MgTiRh4Zn2 (I-4m2)

This crystal was modelled from MgTiRh4Zn2 (P4/mmm) by rearranging the Ti and Zn atoms into a pattern of space group I-4m2.

r2SCAN: meta-GGA DFT (our DFT code), gave the structure
HSE06: hybrid DFT (our DFT code), at the r2SCAN geometry
PBEsol: plane-wave DFT (our DFT code), relaxed for itself
PET-OMat-S: machine-learned potential, relaxed for itself

Computing times, on virtual CPUs of a shared AMD EPYC server
Method | k-points | One run
r2SCAN (our DFT code) | 6×6×6 | 3.1 min on 1 CPU
r2SCAN (VASP) | 6×6×6 | not given
PBEsol (our DFT code) | 6×6×6 | 1.9 min on 1 CPU
r2SCAN+SOC (our DFT code) | 6×6×6 | 3.3 min on 4 CPUs
HSE06 (our DFT code) | 6×6×6 | 2.5 min on 12 CPUs
PET-OMat-S | n/a | under 1 s on 1 CPU
One run is the wall time to compute the 16-atom cell from scratch, at fixed geometry with those k-points, plus any analysis of its bands, orbitals and charges, which differs between methods.

HSE06 tends to make a metal's bands too wide and its moments too large, so a GGA is often nearer to measurement. The density of states is a broadened average over interpolated bands, and can be 20% or more from the value at the Fermi level itself.

{"space_group": "I-4m2 (No. 119)", "abc_angstrom": [6.056, 6.056, 12.081], "angles": [90, 90, 90], "sites": [["Mg", "4e", 0, 0, 0.2504], ["Zn", "4f", 0, 0.5, 0.0045], ["Ti", "2a", 0, 0, 0], ["Zn", "2b", 0, 0, 0.5], ["Ti", "2c", 0, 0.5, 0.25], ["Zn", "2d", 0.5, 0, 0.25], ["Rh", "16j", 0.2515, 0.2478, 0.1228]]}

Formation energy (eV/atom): r2SCAN gives −0.674, PBEsol gives −0.601, PET-OMat-S gives −0.613
Volume per atom (Å³): r2SCAN gives 13.85, PBEsol gives 13.67, PET-OMat-S gives 14.26
Bulk modulus (GPa): PBEsol gives 188, PET-OMat-S gives 162
Density of states within 0.4 eV of E_F (states/eV per atom): r2SCAN gives 0.38, HSE06 gives 0.30, PBEsol gives 0.41
Shear modulus (GPa): PBEsol gives 83, PET-OMat-S gives 72
Debye temperature from elasticity (K): PBEsol gives 415, PET-OMat-S gives 389

It has no band gap in r2SCAN. It has none in HSE06 either.

At 0 K, PBEsol finds no imaginary vibration at the zone centre. In r2SCAN another ordering, of space group P4/mmm, lies 13 meV/atom lower.